BaRu2GeP (I4mm)

This crystal was derived from SrRu2GeP (I4mm) by replacing Sr by Ba.

How was it computed?
We optimised the atoms and lattice with plane-wave r2SCAN in our DFT code, keeping the symmetry. For comparison we relaxed it with the hybrid HSE06 (our DFT code).

Computing times, on virtual CPUs of a shared AMD EPYC server
Method | k-points | One run
r2SCAN (our DFT code) | 10×10×10 | 88 s on 1 CPU
SCAN (VASP) | 10×10×10 | not given
MS-PBEl (VASP) | 10×10×10 | not given
HSE06 (our DFT code) | 8×8×8 | 56 s on 6 CPUs
HISS+SOC (our DFT code) | 8×8×8 | 2.8 min on 16 CPUs
PBEsol+DMFT (w2dynamics) | 10×10×10 | not given
One run is the wall time to compute the 5-atom cell from scratch, at fixed geometry with those k-points, plus any analysis of its bands, orbitals and charges, which differs between methods. DMFT's k-points and times are for primitive cells, which can have fewer atoms, and one run covers its bands and all the iterations of its loop.

The formation energy's elemental references include orthorhombic P. The plasma energy is the unscreened one, from the bands' slopes on the Fermi surface, which was sampled on a fine grid of its own, and not on the k-mesh. It is not the plasmon's energy, which is shifted by transitions between bands. Among metals that have been measured, Drude fits to optical data mostly come within 10% of such values for simple and noble metals. They are up to about 40% lower for transition metals and their compounds, and lower still for strongly correlated ones. The mean over directions is a root mean square. The resistivity is only the part that phonons cause in a perfect, ordered crystal, by the Boltzmann equation with harmonic phonons and no thermal expansion. In tests, half of 74 compounds measured 1.1 to 2 times r2SCAN's value, or 1.2 to 2.1 times PBEsol's, in part from their defects. A quarter measured more, carbides often several times as much, and a few about a third less than was computed. The mean over directions is the inverse of the mean conductivity, and is near a polycrystal's value. HSE06 tends to make a metal's bands too wide and its moments too large, so a GGA is often nearer to measurement.

What does the calculation predict?
Property | r2SCAN | HSE06
Formation energy (eV/atom) | −0.800 | −0.839
Volume per atom (Å³) | 20.56 | 20.23
Resistivity from phonons at 300 K (mean over directions), in μΩ cm | 23.0 | n/a
Drude plasma energy (mean over directions), in eV | 3.52 | n/a

It has no band gap in r2SCAN. It has none in HSE06 or HISS+SOC either. Dynamical mean-field theory (PBEsol+DMFT in w2dynamics; U = 4.7 eV and J = 0.62 eV on Ru d; a static U of 2 eV on P p) describes the paramagnet at 600 K. Such results depend on U and J, and some true Mott insulators stay metals. The paramagnet is a Fermi liquid. It has a mass enhancement of 1.1 and no large unscreened d moment.

What is known of its stability?
At 0 K, r2SCAN finds no imaginary vibration in a supercell of 135 atoms.

Where are the atoms?
The crystal is tetragonal (I4mm). Its primitive cell in POSCAR format:
BaRu2GeP
1.0
0 -4.1765 0
-4.1765 0 0
2.0883 -2.0883 -5.8927
P Ge Ba Ru
1 1 1 2
Direct
0.6591 0.3409 0.6819
0.3464 0.6536 0.3072
0.002 0.998 0.996
0.7412 0.7588 0.5176
0.2412 0.2588 0.5176